Computed properties of Hf3Ti2SiC6 (P31m)

This crystal was built from HfSiC2 (P3m1; itself made from SiC by substitution) by replacing 66.7% of the Si by Ti in an ordered pattern.

LDA: plane-wave DFT (GPAW), gave the structure
PET-OMAD-S: machine-learned potential, relaxed for itself

Computing times, on virtual CPUs of a shared server
Method | k-points | One run
LDA (GPAW) | 7×7×7 | 3.8 min on 4 CPUs
r2SCAN (VASP) | 7×7×7 | not given
PET-OMAD-S | n/a | under 1 s on 1 CPU
One run is the wall time to compute the 12-atom cell from scratch, at fixed geometry with those k-points, plus any analysis of its bands, orbitals and charges, which differs between methods.

The cell's proportions changed by 28% as it relaxed. The formation energy's elemental references include diamond-cubic C.

The crystal is trigonal (P31m). Its primitive cell in POSCAR format:
Hf3Ti2SiC6
1.0
0 0 4.4857
0 6.2791 0
-5.4378 -3.1395 0
C Ti Si Hf
6 2 1 3
Direct
0.9353 0.3492 0
0.9353 0.6667 0.6825
0.9353 0.9841 0.3175
0.4206 0 0.6667
0.4206 0.3333 0.3333
0.3875 0.6667 0
0.9505 0 0.6667
0.9505 0.3333 0.3333
0.9692 0.6667 0
0.4484 0.3394 0
0.4484 0.6667 0.6727
0.4484 0.994 0.3273

Hf has 5 C at 2.07 to 2.30 Å; Ti has 5 C at 2.11 to 2.38 Å; Si has 4 C at 1.88 to 2.00 Å.

Property | LDA | PET-OMAD-S
Formation energy (eV/atom) | −0.364 | −0.368
Volume per atom (Å³) | 12.76 | 13.09
Bulk modulus (GPa) | n/a | 184

It has no band gap in LDA.

At 0 K, PET-OMAD-S finds no imaginary vibration in a supercell of 24 atoms.